Relaxed structures: RuCo

Films of RuCo with (001) faces were cut to different thicknesses. Each has the bulk's composition, and bare surfaces. Indices refer to the conventional cell of the ordered crystal (P2/m). On the cubic axes of the simpler crystal in which Co and Ru aren't told apart, (001) is of the type {111}. The in-plane lattice was held at the bulk's, and all atoms relaxed.

The (001) surface of RuCo (P2/m), 6.4 Å film, spin-polarized, relaxed in PBE (VASP):
6
Lattice="2.609 0 0 0 4.4317 0 0 0 17.334" pbc="T T F"
Ru 1.305 1.445 6.562
Co 0 3.704 6.648
Ru 0 2.199 8.667
Co 1.305 4.415 8.667
Co 0 0.694 10.686
Ru 1.305 2.953 10.772

The (001) surface of RuCo (P2/m), 12.7 Å film, spin-polarized, relaxed in PBE (VASP):
12
Lattice="2.609 0 0 0 4.4317 0 0 0 23.6959" pbc="T T F"
Ru 1.305 1.455 6.557
Co 0 3.704 6.631
Co 1.305 4.387 8.62
Ru 0 2.168 8.664
Co 0 0.703 10.747
Ru 1.305 2.965 10.841
Ru 1.305 1.399 12.855
Co 0 3.661 12.949
Ru 0 2.195 15.032
Co 1.305 4.408 15.076
Co 0 0.66 17.064
Ru 1.305 2.909 17.139

The (001) surface of RuCo (P2/m), 19.1 Å film, spin-polarized, relaxed in PBE (VASP):
18
Lattice="2.609 0 0 0 4.4317 0 0 0 30.0578" pbc="T T F"
Ru 1.305 1.454 6.557
Co 0 3.706 6.629
Co 1.305 4.398 8.625
Ru 0 2.176 8.664
Co 0 0.695 10.745
Ru 1.305 2.958 10.838
Ru 1.305 1.409 12.859
Co 0 3.674 12.96
Ru 0 2.165 15.029
Co 1.305 4.381 15.029
Co 0 0.655 17.098
Ru 1.305 2.921 17.199
Ru 1.305 1.371 19.22
Co 0 3.634 19.313
Ru 0 2.154 21.394
Co 1.305 4.363 21.432
Co 0 0.624 23.428
Ru 1.305 2.876 23.5
